Relaxed structures: SrCu2O3

Films of SrCu2O3 with (100) faces were cut to different thicknesses. Each has the bulk's composition, and bare surfaces. Indices refer to the conventional cell of the ordered crystal (Cmmm). The in-plane lattice was held at the bulk's, and all atoms relaxed.

SrCu2O3 (Cmmm), relaxed in PBE (VASP) (doubtful):
{"group": "Cmmm", "cell": {"a": 3.982, "b": 11.604, "c": 3.58}, "sites": [["Cu", "4i", 0, 0.335, 0], ["O", "2b", 0, 0.5, 0], ["O", "4i", 0, 0.1702, 0], ["Sr", "2d", 0, 0, 0.5]]}

The (100) surface of SrCu2O3 (Cmmm), 4.0 Å film, relaxed in PBE (VASP):
12
Lattice="3.58 0 0 0 11.6033 0 0 0 14.9915" pbc="T T F"
O 0 3.735 6.348
O 0 7.868 6.348
Sr 1.79 5.802 6.474
Cu 0 1.914 6.673
Cu 0 9.69 6.673
O 0 0 6.872
O 0 5.802 8.12
Cu 0 3.888 8.319
Cu 0 7.715 8.319
Sr 1.79 0 8.518
O 0 2.067 8.644
O 0 9.536 8.644

The (100) surface of SrCu2O3 (Cmmm), 6.0 Å film, relaxed in PBE (VASP):
18
Lattice="3.58 0 0 0 11.6033 0 0 0 16.9831" pbc="T T F"
O 0 0 6.442
Cu 0 1.879 6.529
Cu 0 9.724 6.529
O 0 3.804 6.566
Sr 1.79 5.802 6.594
O 0 7.799 6.566
Sr 1.79 0 8.492
O 0 1.885 8.492
Cu 0 3.834 8.492
O 0 5.802 8.492
Cu 0 7.77 8.492
O 0 9.719 8.492
O 0 3.804 10.417
Sr 1.79 5.802 10.389
O 0 7.799 10.417
O 0 0 10.541
Cu 0 1.879 10.454
Cu 0 9.724 10.454

The (100) surface of SrCu2O3 (Cmmm), 8.0 Å film, relaxed in PBE (VASP):
24
Lattice="3.58 0 0 0 11.6033 0 0 0 18.9746" pbc="T T F"
Cu 0 1.876 6.393
Cu 0 9.727 6.393
O 0 0 6.525
O 0 3.754 6.524
Sr 1.79 5.802 6.549
O 0 7.849 6.524
O 0 5.802 8.328
Sr 1.79 0 8.355
Cu 0 3.845 8.425
Cu 0 7.758 8.425
O 0 1.95 8.663
O 0 9.653 8.663
O 0 3.851 10.311
O 0 7.752 10.311
Cu 0 1.957 10.55
Cu 0 9.646 10.55
O 0 0 10.647
Sr 1.79 5.802 10.619
Sr 1.79 0 12.425
O 0 2.048 12.451
O 0 5.802 12.45
O 0 9.556 12.451
Cu 0 3.925 12.582
Cu 0 7.678 12.582
